Relaxed structures: W3MoC4

A uniaxial stress strained W3MoC4 along [100]. Positive strain is tensile. Indices refer to the conventional cell of the ordered crystal (Amm2). On the hexagonal axes of the simpler crystal in which Mo and W aren't told apart, [100] is of the type <11-20>. The atoms and the rest of the lattice relaxed, so that the only stress is the imposed one.

W3MoC4 (Amm2), +0.75% uniaxial strain along [100], relaxed in PBE (Quantum ESPRESSO):
{"group": "Amm2", "cell": {"a": 2.944, "b": 5.679, "c": 10.089}, "sites": [["C", "4d", 0, 0.2498, 0.1666], ["C", "4e", 0.5, 0.25, 0.9171], ["Mo", "2b", 0.5, 0, 0.7494], ["W", "2a", 0, 0, 0.5005], ["W", "2a", 0, 0, 0.9994], ["W", "2b", 0.5, 0, 0.25]]}

W3MoC4 (Amm2), +1.5% uniaxial strain along [100], relaxed in PBE (Quantum ESPRESSO):
{"group": "Amm2", "cell": {"a": 2.966, "b": 5.673, "c": 10.068}, "sites": [["C", "4d", 0, 0.2497, 0.1668], ["C", "4e", 0.5, 0.25, 0.9173], ["Mo", "2b", 0.5, 0, 0.7493], ["W", "2a", 0, 0, 0.5003], ["W", "2a", 0, 0, 0.9992], ["W", "2b", 0.5, 0, 0.2498]]}

W3MoC4 (Amm2), +2.25% uniaxial strain along [100], relaxed in PBE (Quantum ESPRESSO):
{"group": "Amm2", "cell": {"a": 2.988, "b": 5.667, "c": 10.048}, "sites": [["C", "4d", 0, 0.2497, 0.1669], ["C", "4e", 0.5, 0.25, 0.9174], ["Mo", "2b", 0.5, 0, 0.7491], ["W", "2a", 0, 0, 0.5001], ["W", "2a", 0, 0, 0.9991], ["W", "2b", 0.5, 0, 0.2497]]}

W3MoC4 (Amm2), +2.25% uniaxial strain along [100], other dimensions held, relaxed in PBE (Quantum ESPRESSO):
{"group": "Amm2", "cell": {"a": 2.988, "b": 5.685, "c": 10.11}, "sites": [["C", "4d", 0, 0.2496, 0.1668], ["C", "4e", 0.5, 0.25, 0.4173], ["Mo", "2b", 0.5, 0, 0.7492], ["W", "2a", 0, 0, 0.5003], ["W", "2a", 0, 0, 0.9992], ["W", "2b", 0.5, 0, 0.2498]]}
